Relaxed structures: MgPtIn

Films of MgPtIn with (110) faces were cut to different thicknesses. Each has the bulk's composition, and bare surfaces. The in-plane lattice was held at the bulk's, and all atoms relaxed.

The (110) surface of MgPtIn (F-43m), 6.7 Å film, relaxed in r2SCAN:
9
Lattice="6.3177 0 0 0 4.4673 0 0 0 17.4515" pbc="T T F"
In 6.259 2.234 6.547
Pt 4.754 0 6.583
Mg 3.235 2.234 6.637
In 3.122 0 8.726
Mg 6.307 0 8.726
Pt 1.558 2.234 8.726
Mg 3.235 2.234 10.815
Pt 4.754 0 10.869
In 6.259 2.234 10.905

The (110) surface of MgPtIn (F-43m), 6.7 Å film, relaxed in PBEsol:
9
Lattice="6.2951 0 0 0 4.4513 0 0 0 17.4515" pbc="T T F"
Pt 4.739 0 6.585
Mg 3.212 2.226 6.618
In 6.232 2.226 6.562
In 3.122 0 8.726
Mg 6.294 0 8.726
Pt 1.563 2.226 8.726
Mg 3.212 2.226 10.834
Pt 4.739 0 10.866
In 6.232 2.226 10.89

The (110) surface of MgPtIn (F-43m), 8.9 Å film, relaxed in r2SCAN:
12
Lattice="6.3177 0 0 0 4.4673 0 0 0 19.6773" pbc="T T F"
In 6.285 2.234 6.457
Pt 4.756 0 6.612
Mg 3.238 2.234 6.583
Pt 1.555 2.234 8.646
In 3.146 0 8.763
Mg 6.29 0 8.773
Mg 3.132 2.234 10.904
In 6.305 2.234 10.915
Pt 4.714 0 11.031
Mg 0.079 0 13.094
Pt 1.598 2.234 13.066
In 3.126 0 13.22

The (110) surface of MgPtIn (F-43m), 8.9 Å film, relaxed in PBEsol:
12
Lattice="6.2951 0 0 0 4.4513 0 0 0 19.6773" pbc="T T F"
In 6.253 2.226 6.481
Pt 4.74 0 6.615
Mg 3.216 2.226 6.576
Pt 1.556 2.226 8.653
In 3.141 0 8.764
Mg 6.275 0 8.776
Mg 3.127 2.226 10.901
In 6.289 2.226 10.913
Pt 4.703 0 11.025
Mg 0.069 0 13.101
Pt 1.592 2.226 13.062
In 3.105 0 13.197

The (110) surface of MgPtIn (F-43m), 11.1 Å film, relaxed in r2SCAN:
15
Lattice="6.3177 0 0 0 4.4673 0 0 0 21.9031" pbc="T T F"
In 6.297 2.234 6.458
Pt 4.766 0 6.607
Mg 3.25 2.234 6.588
In 3.134 0 8.747
Pt 1.555 2.234 8.656
Mg 6.3 0 8.763
Pt 4.717 0 10.952
Mg 3.128 2.234 10.952
In 6.31 2.234 10.952
Mg 6.3 0 13.14
In 3.134 0 13.157
Pt 1.555 2.234 13.247
Pt 4.766 0 15.296
Mg 3.25 2.234 15.315
In 6.297 2.234 15.445

The (110) surface of MgPtIn (F-43m), 11.1 Å film, relaxed in PBEsol:
15
Lattice="6.2951 0 0 0 4.4513 0 0 0 21.9031" pbc="T T F"
In 6.259 2.226 6.49
Pt 4.744 0 6.615
Mg 3.222 2.226 6.581
Pt 1.557 2.226 8.668
In 3.13 0 8.755
Mg 6.285 0 8.767
Pt 4.71 0 10.952
In 0.001 2.226 10.952
Mg 3.125 2.226 10.952
In 3.13 0 13.148
Mg 6.285 0 13.136
Pt 1.557 2.226 13.235
Pt 4.744 0 15.288
Mg 3.222 2.226 15.322
In 6.259 2.226 15.413

The (110) surface of MgPtIn (F-43m), 13.4 Å film, relaxed in r2SCAN:
18
Lattice="6.3177 0 0 0 4.4673 0 0 0 24.1288" pbc="T T F"
In 6.299 2.234 6.483
Pt 4.787 0 6.612
Mg 3.277 2.234 6.629
In 3.136 0 8.742
Pt 1.565 2.234 8.678
Mg 6.306 0 8.769
Mg 3.132 2.234 10.944
In 6.283 2.234 10.924
Pt 4.702 0 10.975
In 3.124 0 13.205
Mg 6.29 0 13.185
Pt 1.543 2.234 13.154
Mg 3.147 2.234 15.36
In 6.295 2.234 15.386
Pt 4.724 0 15.451
Mg 0.118 0 17.5
Pt 1.628 2.234 17.516
In 3.14 0 17.645

The (110) surface of MgPtIn (F-43m), 13.4 Å film, relaxed in PBEsol:
18
Lattice="6.2951 0 0 0 4.4513 0 0 0 24.1288" pbc="T T F"
In 6.262 2.226 6.514
Pt 4.764 0 6.623
Mg 3.249 2.226 6.626
Pt 1.563 2.226 8.691
In 3.13 0 8.754
Mg 6.288 0 8.778
Mg 3.127 2.226 10.947
In 6.268 2.226 10.932
Pt 4.693 0 10.976
In 3.121 0 13.197
Mg 6.275 0 13.182
Pt 1.546 2.226 13.153
Pt 4.71 0 15.438
Mg 3.141 2.226 15.351
In 6.277 2.226 15.375
Mg 0.101 0 17.503
Pt 1.616 2.226 17.505
In 3.115 0 17.614
